PdGa6 (P4/mmm)

This crystal was modelled from PdIn6 (P4/mmm) by replacing In by Ga.

Method
Our DFT code relaxed the cell in r2SCAN, with our DFT code's soft PAW datasets, plane waves to 500 eV, Gaussian smearing of 0.1 eV. A copy was also relaxed with PBEsol (VASP), LDA+SOC (our DFT code) and the machine-learned potential SevenNet-l3i5.

Computing times, on virtual CPUs of a shared AMD EPYC server
Method | k-points | One run
r2SCAN (our DFT code) | 9×9×5 | 34 s on 1 CPU
r2SCAN (VASP) | 9×9×5 | not given
PBEsol (VASP) | 9×9×5 | not given
LDA+SOC (our DFT code) | 9×9×5 | 47 s on 1 CPU
TPSS (VASP) | 9×9×5 | not given
SevenNet-l3i5 | n/a | under 1 s on 1 CPU
One run is the wall time to compute the 7-atom cell from scratch, at fixed geometry with those k-points, plus any analysis of its bands, orbitals and charges, which differs between methods.

The cell's proportions changed by 23% as it relaxed. A machine-learned potential finds that this structure, once disturbed, distorts and gains at least 20 meV per atom. The density of states is a broadened average over interpolated bands, and can be 20% or more from the value at the Fermi level itself.

Structure
The crystal is tetragonal (P4/mmm). Its primitive cell in extended XYZ format, in Å:
7
Lattice="4.3454 0 0 0 4.3454 0 0 0 6.5893" pbc="T T T"
Pd 0 0 0
Ga 0 0 3.295
Ga 2.173 2.173 3.295
Ga 0 2.173 1.448
Ga 0 2.173 5.141
Ga 2.173 0 1.448
Ga 2.173 0 5.141

Stability
At 0 K, SevenNet-l3i5 finds it unstable, with imaginary vibration at the zone centre (down to 46i cm⁻¹).

Properties
Method | Formation energy (eV/atom) | Volume per atom (Å³) | Density of states at E_F (states/eV per atom)
r2SCAN | −0.064 | 17.77 | 0.31
PBEsol | −0.142 | 17.63 | 0.33
LDA+SOC | −0.123 | 17.06 | 0.33
SevenNet-l3i5 | −0.143 | 18.54 | n/a

It has no band gap in r2SCAN, and the states at the Fermi level are mainly Ga p and Ga s. The hybrid HSE06 in our DFT code has no result, as it relaxes the crystal to another structure. The hybrid HSE12s+SOC in our DFT code has no result, as it relaxes the crystal to another structure.